Relaxed structures: In2NAs

In In2NAs, every As atom was replaced by P or Sb. Each began in the structure of In2NAs, and the atoms and the lattice relaxed within its symmetry.

In2NSb (R3m), held on the lattice of In2NAs, relaxed in r2SCAN:
{"group": "R3m", "cell": {"a": 3.887, "c": 19.717}, "sites": [["In", "3a", 0, 0, 0.0199], ["In", "3a", 0, 0, 0.477], ["N", "3a", 0, 0, 0.3707], ["Sb", "3a", 0, 0, 0.8824]]}
